Crystal record: W3Ge4 (I4/mmm)

This crystal was modelled from W3Si4 (I4/mmm) by replacing Si by Ge.

How was it computed?
We optimised the atoms and lattice with plane-wave r2SCAN in our DFT code, keeping the symmetry. For comparison we relaxed it with the hybrid HSE06 (our DFT code), PBEsol (our DFT code) and the machine-learned potential PET-OMAD-S.

Computing times, on virtual CPUs of a shared AMD EPYC server
Method | k-points | One run
r2SCAN (our DFT code) | 11×11×11 | 75 s on 1 CPU
r2SCAN (VASP) | 11×11×11 | not given
PBEsol (our DFT code) | 11×11×11 | 51 s on 1 CPU
r2SCAN+SOC (our DFT code) | 11×11×11 | 1.7 min on 2 CPUs
HISS+SOC (our DFT code) | 6×6×6 | 1.8 min on 12 CPUs
HSE06 (our DFT code) | 10×10×10 | 38 s on 16 CPUs
PET-OMAD-S | n/a | under 1 s on 1 CPU
One run is the wall time to compute the 7-atom cell from scratch, at fixed geometry with those k-points, plus any analysis of its bands, orbitals and charges, which differs between methods.

What does the calculation predict?
Property | Method and value
Formation energy (eV/atom) | r2SCAN gives 0.119, HSE06 gives 0.067, PBEsol gives −0.022, PET-OMAD-S gives 0.003
Volume per atom (Å³) | r2SCAN gives 15.11, HSE06 gives 15.00, PBEsol gives 14.96, PET-OMAD-S gives 14.96
Bulk modulus (GPa) | PBEsol gives 209, PET-OMAD-S gives 200
Shear modulus (GPa) | PBEsol gives 152, PET-OMAD-S gives 130
Debye temperature from elasticity (K) | PBEsol gives 450, PET-OMAD-S gives 418
Highest TO phonon at Γ (cm⁻¹) | PBEsol gives 265, PET-OMAD-S gives 255

It has no band gap in r2SCAN. It has none in HSE06 either.

What is known of its stability?
At 0 K, PBEsol finds no imaginary vibration at the zone centre. In r2SCAN it is unstable against its elements.

Where are the atoms?
The crystal is tetragonal, I4/mmm (No. 139), with a = 3.282 Å, c = 19.645 Å. Its sites are Ge 4e (0, 0, 0.1450), 4e (0, 0, 0.4316); W 2a (0, 0, 0), 4e (0, 0, 0.2928).